Relaxed structures: In2S3

A uniaxial stress strained In2S3 along [100]. Positive strain is tensile. The atoms and the rest of the lattice relaxed, so that the only stress is the imposed one.

In2S3 (Imm2), relaxed in r2SCAN (VASP):
{"group": "Imm2", "cell": {"a": 3.967, "b": 12.065, "c": 5.582}, "sites": [["In", "4d", 0, 0.1569, 0.9998], ["S", "2a", 0, 0, 0.2627], ["S", "4d", 0, 0.3378, 0.2227]]}

In2S3 (Imm2), relaxed in PBEsol (Quantum ESPRESSO):
{"group": "Imm2", "cell": {"a": 3.924, "b": 11.886, "c": 5.48}, "sites": [["In", "4d", 0, 0.3429, 0.9988], ["S", "2b", 0, 0.5, 0.7257], ["S", "4d", 0, 0.1573, 0.7845]]}

In2S3 (Imm2), relaxed in PBEsol+D3(BJ) (GPAW):
{"group": "Imm2", "cell": {"a": 3.872, "b": 11.655, "c": 5.31}, "sites": [["In", "4d", 0, 0.1568, 0.0025], ["S", "2a", 0, 0, 0.2909], ["S", "4d", 0, 0.3486, 0.2059]]}

In2S3 (Imm2), -1% uniaxial strain along [100], relaxed in r2SCAN (VASP):
{"group": "Imm2", "cell": {"a": 3.927, "b": 12.042, "c": 5.621}, "sites": [["In", "4d", 0, 0.157, 0.0006], ["S", "2a", 0, 0, 0.2621], ["S", "4d", 0, 0.3381, 0.2222]]}

In2S3 (Imm2), -1% uniaxial strain along [100], relaxed in PBEsol (Quantum ESPRESSO):
{"group": "Imm2", "cell": {"a": 3.884, "b": 11.863, "c": 5.518}, "sites": [["In", "4d", 0, 0.1572, 0.002], ["S", "2a", 0, 0, 0.2737], ["S", "4d", 0, 0.3431, 0.215]]}

In2S3 (Imm2), -1% uniaxial strain along [100], relaxed in PBEsol+D3(BJ) (GPAW):
{"group": "Imm2", "cell": {"a": 3.834, "b": 11.629, "c": 5.351}, "sites": [["In", "4d", 0, 0.3431, 0.9968], ["S", "2b", 0, 0.5, 0.7101], ["S", "4d", 0, 0.151, 0.7943]]}

In2S3 (Imm2), +1% uniaxial strain along [100], relaxed in r2SCAN (VASP):
{"group": "Imm2", "cell": {"a": 4.006, "b": 12.089, "c": 5.54}, "sites": [["In", "4d", 0, 0.3432, 0.0009], ["S", "2b", 0, 0.5, 0.7367], ["S", "4d", 0, 0.1626, 0.7769]]}

In2S3 (Imm2), +1% uniaxial strain along [100], relaxed in PBEsol (Quantum ESPRESSO):
{"group": "Imm2", "cell": {"a": 3.963, "b": 11.911, "c": 5.439}, "sites": [["In", "4d", 0, 0.343, 0.0005], ["S", "2b", 0, 0.5, 0.275], ["S", "4d", 0, 0.1576, 0.2158]]}

In2S3 (Imm2), +1% uniaxial strain along [100], relaxed in PBEsol+D3(BJ) (GPAW):
{"group": "Imm2", "cell": {"a": 3.912, "b": 11.685, "c": 5.264}, "sites": [["In", "4d", 0, 0.1566, 0.9983], ["S", "2a", 0, 0, 0.708], ["S", "4d", 0, 0.3481, 0.7939]]}

In2S3 (Imm2), +2% uniaxial strain along [100], relaxed in r2SCAN (VASP):
{"group": "Imm2", "cell": {"a": 4.046, "b": 12.114, "c": 5.497}, "sites": [["In", "4d", 0, 0.1568, 0.9983], ["S", "2a", 0, 0, 0.264], ["S", "4d", 0, 0.3371, 0.2235]]}

In2S3 (Imm2), +2% uniaxial strain along [100], relaxed in PBEsol (Quantum ESPRESSO):
{"group": "Imm2", "cell": {"a": 4.002, "b": 11.939, "c": 5.395}, "sites": [["In", "4d", 0, 0.3431, 0.9998], ["S", "2b", 0, 0.5, 0.2759], ["S", "4d", 0, 0.158, 0.2161]]}

In2S3 (Imm2), +2% uniaxial strain along [100], relaxed in PBEsol+D3(BJ) (GPAW):
{"group": "Imm2", "cell": {"a": 3.95, "b": 11.72, "c": 5.215}, "sites": [["In", "4d", 0, 0.3436, 0.999], ["S", "2b", 0, 0.5, 0.7066], ["S", "4d", 0, 0.1524, 0.7939]]}

In2S3 (Imm2), +2% uniaxial strain along [100], other dimensions held, relaxed in r2SCAN (VASP):
{"group": "Imm2", "cell": {"a": 4.046, "b": 12.065, "c": 5.582}, "sites": [["In", "4d", 0, 0.1575, 0.9977], ["S", "2a", 0, 0, 0.2594], ["S", "4d", 0, 0.3369, 0.2264]]}

In2S3 (Imm2), +2% uniaxial strain along [100], other dimensions held, relaxed in PBEsol (Quantum ESPRESSO):
{"group": "Imm2", "cell": {"a": 4.002, "b": 11.886, "c": 5.48}, "sites": [["In", "4d", 0, 0.3424, 0.0009], ["S", "2b", 0, 0.5, 0.7288], ["S", "4d", 0, 0.1581, 0.7808]]}

In2S3 (Imm2), +2% uniaxial strain along [100], other dimensions held, relaxed in PBEsol+D3(BJ) (GPAW):
{"group": "Imm2", "cell": {"a": 3.95, "b": 11.664, "c": 5.307}, "sites": [["In", "4d", 0, 0.1571, 0.9998], ["S", "2a", 0, 0, 0.7116], ["S", "4d", 0, 0.3477, 0.7906]]}
